Relaxed structures: Ti3NbPd2

In Ti3NbPd2, a fraction x of the Pd atoms was replaced by Pt. Every composition used one cell of 12 atoms with 4 of these sites, and the atoms and the lattice relaxed.

Ti3NbPd2 (P4/mmm), relaxed in r2SCAN (our DFT code):
{"group": "P4/mmm", "cell": {"a": 3.228, "c": 9.291}, "sites": [["Nb", "1d", 0.5, 0.5, 0.5], ["Pd", "2h", 0.5, 0.5, 0.1565], ["Ti", "1a", 0, 0, 0], ["Ti", "2g", 0, 0, 0.333]]}

Ti3NbPd2 (P4/mmm), relaxed in GAM (VASP):
{"group": "P4/mmm", "cell": {"a": 3.237, "c": 9.537}, "sites": [["Nb", "1d", 0.5, 0.5, 0.5], ["Pd", "2h", 0.5, 0.5, 0.1607], ["Ti", "1a", 0, 0, 0], ["Ti", "2g", 0, 0, 0.333]]}

Ti6Nb2Pd3Pt (I4mm), relaxed in PBEsol (our DFT code):
{"group": "I4mm", "cell": {"a": 4.535, "c": 18.352}, "sites": [["Nb", "2a", 0, 0, 0.2483], ["Nb", "2a", 0, 0, 0.7515], ["Pd", "2a", 0, 0, 0.4214], ["Pd", "2a", 0, 0, 0.5798], ["Pd", "2a", 0, 0, 0.9203], ["Pt", "2a", 0, 0, 0.0781], ["Ti", "4b", 0, 0.5, 0.0007], ["Ti", "4b", 0, 0.5, 0.1663], ["Ti", "4b", 0, 0.5, 0.3333]]}

Ti6Nb2Pd3Pt (I4mm), relaxed in GAM (VASP):
{"group": "I4mm", "cell": {"a": 4.58, "c": 18.968}, "sites": [["Nb", "2a", 0, 0, 0.2486], ["Nb", "2a", 0, 0, 0.7507], ["Pd", "2a", 0, 0, 0.4199], ["Pd", "2a", 0, 0, 0.5809], ["Pd", "2a", 0, 0, 0.9201], ["Pt", "2a", 0, 0, 0.0795], ["Ti", "4b", 0, 0.5, 0.0009], ["Ti", "4b", 0, 0.5, 0.1658], ["Ti", "4b", 0, 0.5, 0.3335]]}

Ti3NbPdPt (I4/mmm), relaxed in PBEsol (our DFT code):
{"group": "I4/mmm", "cell": {"a": 4.536, "c": 18.323}, "sites": [["Nb", "2a", 0, 0, 0], ["Nb", "2b", 0, 0, 0.5], ["Pd", "4e", 0, 0, 0.1694], ["Pt", "4e", 0, 0, 0.3279], ["Ti", "4d", 0, 0.5, 0.25], ["Ti", "8g", 0, 0.5, 0.0837]]}

Ti3NbPdPt (I4/mmm), relaxed in GAM (VASP):
{"group": "I4/mmm", "cell": {"a": 4.582, "c": 18.869}, "sites": [["Nb", "2a", 0, 0, 0], ["Nb", "2b", 0, 0, 0.5], ["Pd", "4e", 0, 0, 0.1696], ["Pt", "4e", 0, 0, 0.3293], ["Ti", "4d", 0, 0.5, 0.25], ["Ti", "8g", 0, 0.5, 0.0842]]}

Ti3NbPdPt (I4/mmm), relaxed in HSE06 (our DFT code):
{"group": "I4/mmm", "cell": {"a": 4.554, "c": 18.566}, "sites": [["Nb", "2a", 0, 0, 0], ["Nb", "2b", 0, 0, 0.5], ["Pd", "4e", 0, 0, 0.1705], ["Pt", "4e", 0, 0, 0.3264], ["Ti", "4d", 0, 0.5, 0.25], ["Ti", "8g", 0, 0.5, 0.0834]]}

Ti6Nb2PdPt3 (I4mm), unstable to distortion according to a learned potential, relaxed in PBEsol (our DFT code):
{"group": "I4mm", "cell": {"a": 4.545, "c": 18.27}, "sites": [["Nb", "2a", 0, 0, 0.251], ["Nb", "2a", 0, 0, 0.7487], ["Pd", "2a", 0, 0, 0.9199], ["Pt", "2a", 0, 0, 0.0784], ["Pt", "2a", 0, 0, 0.4211], ["Pt", "2a", 0, 0, 0.58], ["Ti", "4b", 0, 0.5, 0.0005], ["Ti", "4b", 0, 0.5, 0.1661], ["Ti", "4b", 0, 0.5, 0.3339]]}

Ti6Nb2PdPt3 (I4mm), unstable to distortion according to a learned potential, relaxed in GAM (VASP):
{"group": "I4mm", "cell": {"a": 4.589, "c": 18.763}, "sites": [["Nb", "2a", 0, 0, 0.2507], ["Nb", "2a", 0, 0, 0.7487], ["Pd", "2a", 0, 0, 0.9199], ["Pt", "2a", 0, 0, 0.0798], ["Pt", "2a", 0, 0, 0.4207], ["Pt", "2a", 0, 0, 0.58], ["Ti", "4b", 0, 0.5, 0.0005], ["Ti", "4b", 0, 0.5, 0.1654], ["Ti", "4b", 0, 0.5, 0.3342]]}

Ti3NbPt2 (P4/mmm), relaxed in r2SCAN (our DFT code):
{"group": "P4/mmm", "cell": {"a": 3.242, "c": 9.193}, "sites": [["Nb", "1d", 0.5, 0.5, 0.5], ["Pt", "2h", 0.5, 0.5, 0.1581], ["Ti", "1a", 0, 0, 0], ["Ti", "2g", 0, 0, 0.331]]}

Ti3NbPt2 (P4/mmm), relaxed in PBEsol (our DFT code):
{"group": "P4/mmm", "cell": {"a": 3.22, "c": 9.107}, "sites": [["Nb", "1d", 0.5, 0.5, 0.5], ["Pt", "2h", 0.5, 0.5, 0.1591], ["Ti", "1a", 0, 0, 0], ["Ti", "2g", 0, 0, 0.3317]]}

Ti3NbPt2 (P4/mmm), relaxed in GAM (VASP):
{"group": "P4/mmm", "cell": {"a": 3.25, "c": 9.332}, "sites": [["Nb", "1d", 0.5, 0.5, 0.5], ["Pt", "2h", 0.5, 0.5, 0.1596], ["Ti", "1a", 0, 0, 0], ["Ti", "2g", 0, 0, 0.3308]]}

Ti3NbPt2 (P4/mmm), relaxed in HSE06 (our DFT code):
{"group": "P4/mmm", "cell": {"a": 3.232, "c": 9.21}, "sites": [["Nb", "1d", 0.5, 0.5, 0.5], ["Pt", "2h", 0.5, 0.5, 0.1564], ["Ti", "1a", 0, 0, 0], ["Ti", "2g", 0, 0, 0.3325]]}
